Crystal record: CoNiMn2 (P-6m2)

This crystal was derived from CoNiCu2 (P-6m2; itself made from NiCu by substitution) by replacing Cu by Pt, then replacing Pt by Mn.

Structure relaxed by r2SCAN in our DFT code. Relaxed separately: the hybrid HSE06 (our DFT code), PBEsol (our DFT code) and the machine-learned potential MACE-MPA-0.

Computing times, on virtual CPUs of a shared AMD EPYC server
Method | k-points | One run
r2SCAN (our DFT code) | 16×16×2 | 62 s on 1 CPU
PBEsol (our DFT code) | 16×16×2 | 36 s on 1 CPU
TM (VASP) | 16×16×2 | not given
r2SCAN+rVV10 (our DFT code) | 16×16×2 | 50 s on 1 CPU
HSE06 (our DFT code) | 13×13×2 | 68 s on 4 CPUs
MACE-MPA-0 | n/a | under 1 s on 1 CPU
PBEsol+DMFT (w2dynamics) | 18×18×2 | not given
One run is the wall time to compute the 8-atom cell from scratch, at fixed geometry with those k-points, plus any analysis of its bands, orbitals and charges, which differs between methods. DMFT's k-points and times are for primitive cells, which can have fewer atoms, and one run covers its bands and all the iterations of its loop.

The properties listed below are for a state with no moment on Co, Mn or Ni. Bulk CoNiMn2 was computed without spin, since parallel spins gain little or nothing in it. At its relaxed geometry under PBEsol, an antiparallel start keeps its moments and ends about 10 meV per magnetic atom lower, which may be the k-mesh's error, so whether it is magnetic is left open. The formation energy's elemental references include antiferromagnetic fcc Mn. HSE06 tends to make a metal's bands too wide and its moments too large, so a GGA is often nearer to measurement. The density of states is a broadened average over interpolated bands, and can be 20% or more from the value at the Fermi level itself. A review of the runs doubts the shear modulus, bulk modulus, volume per atom, formation energy, density of states and highest phonon at Γ from r2SCAN (our DFT code), r2SCAN+rVV10 (our DFT code) and HSE06 (our DFT code), as the run may have ended in a false, metastable or unconverged electronic or spin state.

data_CoNiMn2
_symmetry_space_group_name_H-M 'P-6m2'
_symmetry_Int_Tables_number 187
_cell_length_a 2.44
_cell_length_b 2.44
_cell_length_c 15.865
_cell_angle_alpha 90
_cell_angle_beta 90
_cell_angle_gamma 120
loop_
_atom_site_label
_atom_site_fract_x
_atom_site_fract_y
_atom_site_fract_z
Co1 0.6667 0.3333 0.1237
Ni1 0.6667 0.3333 0.3735
Mn1 0 0 0.2461
Mn2 0 0 0
Mn3 0 0 0.5

At 0 K, PBEsol finds no imaginary vibration at the zone centre. In r2SCAN it is unstable against its elements.

Property | r2SCAN | HSE06 | PBEsol | MACE-MPA-0
Formation energy (eV/atom) | 0.369 | n/a | 0.003 | 0.033
Volume per atom (Å³) | 10.22 | 10.05 | 10.15 | 10.69
Bulk modulus (GPa) | 290 | 289 | 292 | 173
Density of states at E_F (states/eV per atom) | 1.38 | 0.89 | 1.43 | n/a
Shear modulus (GPa) | 127 | 121 | 136 | 95
Debye temperature from elasticity (K) | 569 | 554 | 587 | 493
Highest phonon at Γ (cm⁻¹) | n/a | 307 | 321 | 245

It has no band gap in r2SCAN, and the states at the Fermi level are mainly Mn d, Co d and Ni d. It has none in HSE06 either. Dynamical mean-field theory (PBEsol+DMFT in w2dynamics; U = 7.3 eV and J = 0.88 eV on Co d; U = 6 eV and J = 0.76 eV on Mn d; U = 8.5 eV and J = 0.93 eV on Ni d) describes the paramagnet at 600 K. Such results depend on U and J. The paramagnet is a metal whose quasiparticles are damped, so its mass enhancement is rough. It has a mass enhancement of 1.9 and unscreened d moments of up to 1.4 μB.